Relaxed structures: AlSb

Films of AlSb were cut with (10-10) or (11-20) faces. Each has the bulk's composition, and bare surfaces. The in-plane lattice was held at the bulk's, and all atoms relaxed.

The (10-10) surface of AlSb (P63mc), 11.3 Å film, relaxed in PBEsol (VASP):
12
Lattice="4.349 0 0 0 7.1594 0 0 0 21.7883" pbc="T T F"
Sb 2.174 4.373 6.205
Al 2.174 6.773 7.167
Al 0 3.772 7.664
Sb 0 1.024 7.754
Sb 0 4.555 10.23
Al 0 0.084 10.294
Al 2.174 3.664 11.494
Sb 2.174 0.976 11.559
Sb 2.174 4.604 14.035
Al 2.174 0.193 14.125
Al 0 3.193 14.621
Sb 0 0.793 15.584
